Relaxed structures: InGaO3

The amount of Ge in InGaO3 was varied, by putting it in place of one In atom in cells of 30 and 20 atoms. In each cell the atoms and the lattice relaxed.

InGaO3 (P63/mmc), relaxed in PBEsol (Quantum ESPRESSO):
{"group": "P6_3/mmc", "cell": {"a": 3.325, "c": 12.039}, "sites": [["Ga", "2c", "1/3", "2/3", 0.25], ["In", "2a", 0, 0, 0], ["O", "2b", 0, 0, 0.25], ["O", "4f", "1/3", "2/3", 0.0869]]}

InGaO3 (P63/mmc), relaxed in revTPSS (VASP):
{"group": "P6_3/mmc", "cell": {"a": 3.352, "c": 12.083}, "sites": [["Ga", "2c", "1/3", "2/3", 0.25], ["In", "2a", 0, 0, 0], ["O", "2b", 0, 0, 0.25], ["O", "4f", "1/3", "2/3", 0.0875]]}

Ge substituting for In in InGaO3 (P63/mmc), 16.7% Ge, relaxed in PBEsol (Quantum ESPRESSO):
{"group": "P-31m", "cell": {"a": 5.708, "c": 12.133}, "sites": [["Ga", "6k", 0, 0.3304, 0.2509], ["Ge", "1b", 0, 0, 0.5], ["In", "1a", 0, 0, 0], ["In", "2c", "1/3", "2/3", 0], ["In", "2d", "1/3", "2/3", 0.5], ["O", "2e", 0, 0, 0.2444], ["O", "4h", "1/3", "2/3", 0.2644], ["O", "6k", 0, 0.2995, 0.4187], ["O", "6k", 0, 0.3374, 0.0892]]}

Ge substituting for In in InGaO3 (P63/mmc), 16.7% Ge, relaxed in PBE (VASP):
{"group": "P-31m", "cell": {"a": 5.781, "c": 12.325}, "sites": [["Ga", "6k", 0, 0.3302, 0.2507], ["Ge", "1b", 0, 0, 0.5], ["In", "1a", 0, 0, 0], ["In", "2c", "1/3", "2/3", 0], ["In", "2d", "1/3", "2/3", 0.5], ["O", "2e", 0, 0, 0.2446], ["O", "4h", "1/3", "2/3", 0.2638], ["O", "6k", 0, 0.2994, 0.4186], ["O", "6k", 0, 0.3373, 0.0894]]}

Ge substituting for In in InGaO3 (P63/mmc), 16.7% Ge, relaxed in WC (SIESTA):
{"group": "P-31m", "cell": {"a": 5.769, "c": 12.147}, "sites": [["Ga", "6k", 0, 0.3302, 0.2511], ["Ge", "1b", 0, 0, 0.5], ["In", "1a", 0, 0, 0], ["In", "2c", "1/3", "2/3", 0], ["In", "2d", "1/3", "2/3", 0.5], ["O", "2e", 0, 0, 0.2437], ["O", "4h", "1/3", "2/3", 0.2652], ["O", "6k", 0, 0.3003, 0.4184], ["O", "6k", 0, 0.3376, 0.0893]]}

Ge substituting for In in InGaO3 (P63/mmc), 25% Ge, relaxed in PBEsol (Quantum ESPRESSO):
{"group": "P-3m1", "cell": {"a": 3.303, "c": 24.159}, "sites": [["Ga", "2d", "1/3", "2/3", 0.3746], ["Ga", "2d", "1/3", "2/3", 0.8763], ["Ge", "1a", 0, 0, 0], ["In", "1b", 0, 0, 0.5], ["In", "2c", 0, 0, 0.2493], ["O", "2c", 0, 0, 0.1219], ["O", "2c", 0, 0, 0.3741], ["O", "2d", "1/3", "2/3", 0.2927], ["O", "2d", "1/3", "2/3", 0.4561], ["O", "2d", "1/3", "2/3", 0.7953], ["O", "2d", "1/3", "2/3", 0.96]]}

Ge substituting for In in InGaO3 (P63/mmc), 25% Ge, relaxed in PBE (VASP):
{"group": "P-3m1", "cell": {"a": 3.346, "c": 24.533}, "sites": [["Ga", "2d", "1/3", "2/3", 0.3746], ["Ga", "2d", "1/3", "2/3", 0.8762], ["Ge", "1a", 0, 0, 0], ["In", "1b", 0, 0, 0.5], ["In", "2c", 0, 0, 0.2492], ["O", "2c", 0, 0, 0.1219], ["O", "2c", 0, 0, 0.3741], ["O", "2d", "1/3", "2/3", 0.2928], ["O", "2d", "1/3", "2/3", 0.4559], ["O", "2d", "1/3", "2/3", 0.7955], ["O", "2d", "1/3", "2/3", 0.9599]]}

Ge substituting for In in InGaO3 (P63/mmc), 25% Ge, relaxed in revTPSS (VASP):
{"group": "P-3m1", "cell": {"a": 3.324, "c": 24.241}, "sites": [["Ga", "2d", "1/3", "2/3", 0.3743], ["Ga", "2d", "1/3", "2/3", 0.8769], ["Ge", "1a", 0, 0, 0], ["In", "1b", 0, 0, 0.5], ["In", "2c", 0, 0, 0.2488], ["O", "2c", 0, 0, 0.1212], ["O", "2c", 0, 0, 0.3739], ["O", "2d", "1/3", "2/3", 0.2927], ["O", "2d", "1/3", "2/3", 0.4556], ["O", "2d", "1/3", "2/3", 0.7962], ["O", "2d", "1/3", "2/3", 0.9604]]}

Ge substituting for In in InGaO3 (P63/mmc), 25% Ge, relaxed in WC (SIESTA):
{"group": "P-3m1", "cell": {"a": 3.339, "c": 24.193}, "sites": [["Ga", "2d", "1/3", "2/3", 0.3745], ["Ga", "2d", "1/3", "2/3", 0.8764], ["Ge", "1a", 0, 0, 0], ["In", "1b", 0, 0, 0.5], ["In", "2c", 0, 0, 0.2491], ["O", "2c", 0, 0, 0.1217], ["O", "2c", 0, 0, 0.3741], ["O", "2d", "1/3", "2/3", 0.2926], ["O", "2d", "1/3", "2/3", 0.456], ["O", "2d", "1/3", "2/3", 0.7954], ["O", "2d", "1/3", "2/3", 0.96]]}
